Relaxed structures: MgCdZn4S6

In MgCdZn4S6, every Cd atom was replaced by Hg or Pb. Each began in the structure of MgCdZn4S6, and the atoms and the lattice relaxed within its symmetry.

MgCdZn4S6 (R3m), relaxed in PBEsol (SIESTA):
{"group": "R3m", "cell": {"a": 3.899, "c": 57.734}, "sites": [["Cd", "3a", 0, 0, 0.6094], ["Mg", "3a", 0, 0, 0.7237], ["S", "3a", 0, 0, 0.1789], ["S", "3a", 0, 0, 0.4056], ["S", "3a", 0, 0, 0.5657], ["S", "3a", 0, 0, 0.6809], ["S", "3a", 0, 0, 0.7923], ["S", "3a", 0, 0, 0.9607], ["Zn", "3a", 0, 0, 0.0011], ["Zn", "3a", 0, 0, 0.2195], ["Zn", "3a", 0, 0, 0.4461], ["Zn", "3a", 0, 0, 0.8328]]}

MgHgZn4S6 (R3m), relaxed in PBEsol (SIESTA):
{"group": "R3m", "cell": {"a": 3.902, "c": 57.946}, "sites": [["Hg", "3a", 0, 0, 0.6087], ["Mg", "3a", 0, 0, 0.7239], ["S", "3a", 0, 0, 0.1787], ["S", "3a", 0, 0, 0.4057], ["S", "3a", 0, 0, 0.5652], ["S", "3a", 0, 0, 0.6813], ["S", "3a", 0, 0, 0.7923], ["S", "3a", 0, 0, 0.9613], ["Zn", "3a", 0, 0, 0.0015], ["Zn", "3a", 0, 0, 0.2191], ["Zn", "3a", 0, 0, 0.4461], ["Zn", "3a", 0, 0, 0.8327]]}

MgPbZn4S6 (R3m), unstable to distortion according to a learned potential, relaxed in PBEsol (SIESTA):
{"group": "R3m", "cell": {"a": 3.899, "c": 60.776}, "sites": [["Mg", "3a", 0, 0, 0.7265], ["Pb", "3a", 0, 0, 0.6088], ["S", "3a", 0, 0, 0.1747], ["S", "3a", 0, 0, 0.4069], ["S", "3a", 0, 0, 0.5593], ["S", "3a", 0, 0, 0.6853], ["S", "3a", 0, 0, 0.7909], ["S", "3a", 0, 0, 0.9679], ["Zn", "3a", 0, 0, 0.0069], ["Zn", "3a", 0, 0, 0.2136], ["Zn", "3a", 0, 0, 0.4459], ["Zn", "3a", 0, 0, 0.83]]}

MgPbZn4S6 (R3m), held on the lattice of MgCdZn4S6, relaxed in LDA (VASP):
{"group": "R3m", "cell": {"a": 3.827, "c": 56.837}, "sites": [["Mg", "3a", 0, 0, 0.2731], ["Pb", "3a", 0, 0, 0.3913], ["S", "3a", 0, 0, 0.0317], ["S", "3a", 0, 0, 0.2097], ["S", "3a", 0, 0, 0.315], ["S", "3a", 0, 0, 0.4418], ["S", "3a", 0, 0, 0.5938], ["S", "3a", 0, 0, 0.8259], ["Zn", "3a", 0, 0, 0.1696], ["Zn", "3a", 0, 0, 0.5538], ["Zn", "3a", 0, 0, 0.7859], ["Zn", "3a", 0, 0, 0.9919]]}

MgPbZn4S6 (R3m), held on the lattice of MgCdZn4S6, relaxed in PBEsol (SIESTA):
{"group": "R3m", "cell": {"a": 3.899, "c": 57.735}, "sites": [["Mg", "3a", 0, 0, 0.2729], ["Pb", "3a", 0, 0, 0.3914], ["S", "3a", 0, 0, 0.032], ["S", "3a", 0, 0, 0.2097], ["S", "3a", 0, 0, 0.3148], ["S", "3a", 0, 0, 0.4416], ["S", "3a", 0, 0, 0.5938], ["S", "3a", 0, 0, 0.826], ["Zn", "3a", 0, 0, 0.1695], ["Zn", "3a", 0, 0, 0.5537], ["Zn", "3a", 0, 0, 0.786], ["Zn", "3a", 0, 0, 0.992]]}
